Monoclinic MnPtPdNi from first principles

This crystal was modelled from FePtPdNi (P2/m; itself made from NiFe by substitution) by replacing Fe by Mn.

Structure relaxed by r2SCAN in the program VASP. Also run on that structure: all-electron WC (FLEUR). Relaxed separately: PBEsol (VASP) and the machine-learned potential MACE-MPA-0.

Computing times, on virtual CPUs of a shared Intel Xeon server
Method | k-points | One run
r2SCAN (VASP) | 8×13×8 | not given
PBEsol (VASP) | 8×13×8 | not given
WC (FLEUR) | 8×13×8 | 6.2 min on 4 CPUs
r2SCAN+rVV10 (VASP) | 8×13×8 | not given
MACE-MPA-0 | n/a | under 1 s on 1 CPU
One run is the wall time to compute the 4-atom cell from scratch, at fixed geometry with those k-points, plus any analysis of its bands, orbitals and charges, which differs between methods.

The formation energy's elemental references include antiferromagnetic fcc Mn. The Fermi velocity is from interpolated bands, which at times puts it 10 to 20% too low. The density of states is a broadened average over interpolated bands, and can be 20% or more from the value at the Fermi level itself. Bulk MnPtPdNi was computed with parallel spins. At its relaxed geometry under PBEsol, one antiparallel start ends within 15 meV per magnetic atom, so the true order is left open.

Property | Method and value
Formation energy (eV/atom) | r2SCAN gives −0.289, PBEsol gives −0.099, MACE-MPA-0 gives −0.152
Spin moment per atom (μB) | r2SCAN gives 1.34, PBEsol gives 1.27, WC gives 1.27
Volume per atom (Å³) | r2SCAN gives 13.97, PBEsol gives 13.51, MACE-MPA-0 gives 14.26
Bulk modulus (GPa) | MACE-MPA-0 gives 172
Density of states at E_F (states/eV per atom) | r2SCAN gives 0.59, PBEsol gives 0.77, WC gives 0.77
Mean Fermi velocity (10⁵ m/s) | r2SCAN gives 4.9, PBEsol gives 3.8, WC gives 3.8

It has no band gap in r2SCAN, and the states at the Fermi level are mainly Ni d and Pt d. Local-orbital PBEsol in the program CP2K has no result, as it didn't converge within the allowed steps.

At 0 K, MACE-MPA-0 finds no imaginary vibration in a supercell of 64 atoms.

The crystal is monoclinic (P2/m). Its primitive cell in extended XYZ format, in Å:
4
Lattice="4.529 0 -0.022 0 2.7847 0 -1.5039 0 4.4373" pbc="T T T"
Mn 0 0 0
Ni -0.752 1.392 2.219
Pd 2.265 1.392 -0.011
Pt 1.513 0 2.208